Relaxed structures: MgMoN2

Films of MgMoN2 with (11-20) faces were cut to different thicknesses. Each has the bulk's composition, and bare surfaces. The in-plane lattice was held at the bulk's, and all atoms relaxed.

MgMoN2 (P63/mmc), relaxed in r2SCAN+D3(BJ):
{"group": "P6_3/mmc", "cell": {"a": 2.899, "c": 10.478}, "sites": [["Mg", "2a", 0, 0, 0], ["Mo", "2c", "1/3", "2/3", 0.25], ["N", "4f", "1/3", "2/3", 0.6271]]}

The (11-20) surface of MgMoN2 (P63/mmc), 4.3 Å film, relaxed in r2SCAN:
24
Lattice="10.5267 0 0 0 5.039 0 0 0 15.899" pbc="T T F"
N 1.245 0.924 6.434
N 4.019 0.924 6.434
N 6.508 4.115 6.434
N 9.282 4.115 6.434
Mg 0 2.52 6.473
Mg 5.263 2.52 6.473
Mo 7.895 0.259 6.589
Mo 2.632 4.78 6.589
Mg 0 0 7.949
Mg 5.263 0 7.949
N 6.628 1.588 7.949
N 9.162 1.588 7.949
Mo 2.632 1.943 7.949
Mo 7.895 3.096 7.949
N 1.365 3.451 7.949
N 3.899 3.451 7.949
Mo 7.895 0.259 9.31
Mo 2.632 4.78 9.31
Mg 0 2.52 9.426
Mg 5.263 2.52 9.426
N 1.245 0.924 9.465
N 4.019 0.924 9.465
N 6.508 4.115 9.465
N 9.282 4.115 9.465

The (11-20) surface of MgMoN2 (P63/mmc), 4.3 Å film, relaxed in PBEsol:
24
Lattice="10.5095 0 0 0 5.0196 0 0 0 15.899" pbc="T T F"
N 1.269 0.923 6.489
N 3.986 0.923 6.489
Mg 0 2.51 6.466
Mg 5.255 2.51 6.466
N 6.524 4.096 6.489
N 9.241 4.096 6.489
Mo 7.882 0.311 6.614
Mo 2.627 4.709 6.614
Mg 0 0 7.949
Mg 5.255 0 7.949
N 6.619 1.589 7.949
N 9.145 1.589 7.949
Mo 2.627 1.941 7.949
Mo 7.882 3.079 7.949
N 1.365 3.43 7.949
N 3.89 3.43 7.949
Mo 7.882 0.311 9.285
Mo 2.627 4.709 9.285
N 1.269 0.923 9.41
N 3.986 0.923 9.41
Mg 0 2.51 9.433
Mg 5.255 2.51 9.433
N 6.524 4.096 9.41
N 9.241 4.096 9.41

The (11-20) surface of MgMoN2 (P63/mmc), 4.3 Å film, relaxed in r2SCAN+D3(BJ):
24
Lattice="10.4784 0 0 0 5.0204 0 0 0 15.899" pbc="T T F"
N 1.237 0.915 6.434
N 4.002 0.915 6.434
N 6.477 4.105 6.434
N 9.241 4.105 6.434
Mg 0 2.51 6.469
Mg 5.239 2.51 6.469
Mo 7.859 0.274 6.588
Mo 2.62 4.746 6.588
Mg 0 0 7.949
Mg 5.239 0 7.949
N 6.595 1.587 7.949
N 9.123 1.587 7.949
Mo 2.62 1.927 7.949
Mo 7.859 3.093 7.949
N 1.356 3.433 7.949
N 3.884 3.433 7.949
Mo 7.859 0.274 9.311
Mo 2.62 4.746 9.311
Mg 0 2.51 9.43
Mg 5.239 2.51 9.43
N 1.237 0.915 9.465
N 4.002 0.915 9.465
N 6.477 4.105 9.465
N 9.241 4.105 9.465

The (11-20) surface of MgMoN2 (P63/mmc), 5.8 Å film, relaxed in r2SCAN:
32
Lattice="10.5267 0 0 0 5.039 0 0 0 17.3485" pbc="T T F"
N 1.307 0.918 6.48
N 3.956 0.918 6.48
Mg 0 2.52 6.55
Mg 5.263 2.52 6.55
N 6.57 4.121 6.48
N 9.22 4.121 6.48
Mo 7.895 0.403 6.609
Mo 2.632 4.636 6.609
Mg 0 0 7.885
Mg 5.263 0 7.885
Mo 2.632 1.892 7.889
Mo 7.895 3.147 7.889
N 6.623 1.555 7.955
N 9.167 1.555 7.955
N 1.36 3.484 7.955
N 3.903 3.484 7.955
N 1.36 0.965 9.393
N 3.903 0.965 9.393
N 6.623 4.074 9.393
N 9.167 4.074 9.393
Mo 7.895 0.627 9.46
Mg 0 2.52 9.463
Mg 5.263 2.52 9.463
Mo 2.632 4.412 9.46
Mo 2.632 2.117 10.739
Mo 7.895 2.922 10.739
Mg 0 0 10.799
Mg 5.263 0 10.799
N 6.57 1.601 10.869
N 9.22 1.601 10.869
N 1.307 3.438 10.869
N 3.956 3.438 10.869

The (11-20) surface of MgMoN2 (P63/mmc), 5.8 Å film, relaxed in PBEsol:
32
Lattice="10.5095 0 0 0 5.0196 0 0 0 17.3485" pbc="T T F"
N 1.32 0.916 6.508
N 3.934 0.916 6.508
Mg 0 2.51 6.525
Mg 5.255 2.51 6.525
N 6.575 4.104 6.508
N 9.189 4.104 6.508
Mo 7.882 0.437 6.624
Mo 2.627 4.582 6.624
Mg 0 0 7.89
Mg 5.255 0 7.89
N 6.614 1.568 7.94
N 9.15 1.568 7.94
Mo 2.627 1.858 7.911
Mo 7.882 3.162 7.911
N 1.359 3.451 7.94
N 3.895 3.451 7.94
Mo 7.882 0.652 9.437
N 1.359 0.942 9.409
N 3.895 0.942 9.409
N 6.614 4.078 9.409
N 9.15 4.078 9.409
Mo 2.627 4.368 9.437
Mg 0 2.51 9.459
Mg 5.255 2.51 9.459
Mo 2.627 2.073 10.724
Mo 7.882 2.947 10.724
Mg 0 0 10.823
Mg 5.255 0 10.823
N 6.575 1.594 10.841
N 9.189 1.594 10.841
N 1.32 3.425 10.841
N 3.934 3.425 10.841

The (11-20) surface of MgMoN2 (P63/mmc), 5.8 Å film, relaxed in r2SCAN+D3(BJ):
32
Lattice="10.4784 0 0 0 5.0204 0 0 0 17.3485" pbc="T T F"
N 1.298 0.91 6.479
N 3.941 0.91 6.479
Mg 0 2.51 6.545
Mg 5.239 2.51 6.545
N 6.537 4.11 6.479
N 9.18 4.11 6.479
Mo 7.859 0.414 6.609
Mo 2.62 4.606 6.609
Mg 0 0 7.89
Mg 5.239 0 7.89
Mo 2.62 1.875 7.891
Mo 7.859 3.146 7.891
N 6.589 1.556 7.955
N 9.128 1.556 7.955
N 1.35 3.464 7.955
N 3.889 3.464 7.955
N 1.35 0.954 9.394
N 3.889 0.954 9.394
N 6.589 4.066 9.394
N 9.128 4.066 9.394
Mo 7.859 0.635 9.458
Mg 0 2.51 9.459
Mg 5.239 2.51 9.459
Mo 2.62 4.385 9.458
Mo 2.62 2.096 10.74
Mo 7.859 2.925 10.74
Mg 0 0 10.803
Mg 5.239 0 10.803
N 6.537 1.6 10.87
N 9.18 1.6 10.87
N 1.298 3.421 10.87
N 3.941 3.421 10.87

The (11-20) surface of MgMoN2 (P63/mmc), 7.2 Å film, relaxed in r2SCAN:
40
Lattice="10.5267 0 0 0 5.039 0 0 0 18.7979" pbc="T T F"
N 1.298 0.896 6.476
N 3.965 0.896 6.476
Mg 0 2.52 6.515
Mg 5.263 2.52 6.515
N 6.562 4.143 6.476
N 9.228 4.143 6.476
Mo 7.895 0.402 6.608
Mo 2.632 4.637 6.608
Mg 0 0 7.916
Mg 5.263 0 7.916
N 6.607 1.596 7.937
N 9.183 1.596 7.937
Mo 2.632 1.869 7.903
Mo 7.895 3.17 7.903
N 1.344 3.443 7.937
N 3.919 3.443 7.937
Mo 7.895 0.757 9.399
N 1.377 0.948 9.399
N 3.886 0.948 9.399
Mg 0 2.52 9.399
Mg 5.263 2.52 9.399
N 6.64 4.091 9.399
N 9.15 4.091 9.399
Mo 2.632 4.282 9.399
Mg 0 0 10.882
Mg 5.263 0 10.882
N 6.607 1.596 10.861
N 9.183 1.596 10.861
Mo 2.632 1.869 10.895
Mo 7.895 3.17 10.895
N 1.344 3.443 10.861
N 3.919 3.443 10.861
Mo 7.895 0.402 12.19
Mo 2.632 4.637 12.19
N 1.298 0.896 12.322
N 3.965 0.896 12.322
Mg 0 2.52 12.283
Mg 5.263 2.52 12.283
N 6.562 4.143 12.322
N 9.228 4.143 12.322

The (11-20) surface of MgMoN2 (P63/mmc), 7.2 Å film, relaxed in PBEsol:
40
Lattice="10.5095 0 0 0 5.0196 0 0 0 18.7979" pbc="T T F"
N 1.315 0.894 6.499
N 3.94 0.894 6.499
Mg 0 2.51 6.512
Mg 5.255 2.51 6.512
N 6.57 4.126 6.499
N 9.195 4.126 6.499
Mo 7.882 0.439 6.62
Mo 2.627 4.58 6.62
Mg 0 0 7.918
Mg 5.255 0 7.918
N 6.603 1.592 7.942
N 9.161 1.592 7.942
Mo 2.627 1.844 7.907
Mo 7.882 3.175 7.907
N 1.348 3.427 7.942
N 3.906 3.427 7.942
Mo 7.882 0.761 9.399
N 1.385 0.934 9.399
N 3.87 0.934 9.399
Mg 0 2.51 9.399
Mg 5.255 2.51 9.399
N 6.64 4.086 9.399
N 9.124 4.086 9.399
Mo 2.627 4.259 9.399
Mg 0 0 10.88
Mg 5.255 0 10.88
N 6.603 1.592 10.856
N 9.161 1.592 10.856
Mo 2.627 1.844 10.89
Mo 7.882 3.175 10.89
N 1.348 3.427 10.856
N 3.906 3.427 10.856
Mo 7.882 0.439 12.178
Mo 2.627 4.58 12.178
N 1.315 0.894 12.299
N 3.94 0.894 12.299
Mg 0 2.51 12.286
Mg 5.255 2.51 12.286
N 6.57 4.126 12.299
N 9.195 4.126 12.299

The (11-20) surface of MgMoN2 (P63/mmc), 7.2 Å film, relaxed in r2SCAN+D3(BJ):
40
Lattice="10.4784 0 0 0 5.0204 0 0 0 18.7979" pbc="T T F"
N 1.29 0.889 6.476
N 3.949 0.889 6.476
Mg 0 2.51 6.517
Mg 5.239 2.51 6.517
N 6.529 4.131 6.476
N 9.189 4.131 6.476
Mo 7.859 0.413 6.608
Mo 2.62 4.608 6.608
Mg 0 0 7.921
Mg 5.239 0 7.921
N 6.574 1.593 7.939
N 9.144 1.593 7.939
Mo 2.62 1.855 7.904
Mo 7.859 3.165 7.904
N 1.335 3.427 7.939
N 3.904 3.427 7.939
Mo 7.859 0.759 9.399
N 1.366 0.939 9.399
N 3.873 0.939 9.399
Mg 0 2.51 9.399
Mg 5.239 2.51 9.399
N 6.606 4.082 9.399
N 9.112 4.082 9.399
Mo 2.62 4.262 9.399
Mg 0 0 10.877
Mg 5.239 0 10.877
N 6.574 1.593 10.859
N 9.144 1.593 10.859
Mo 2.62 1.855 10.894
Mo 7.859 3.165 10.894
N 1.335 3.427 10.859
N 3.904 3.427 10.859
Mo 7.859 0.413 12.19
Mo 2.62 4.608 12.19
N 1.29 0.889 12.322
N 3.949 0.889 12.322
Mg 0 2.51 12.281
Mg 5.239 2.51 12.281
N 6.529 4.131 12.322
N 9.189 4.131 12.322
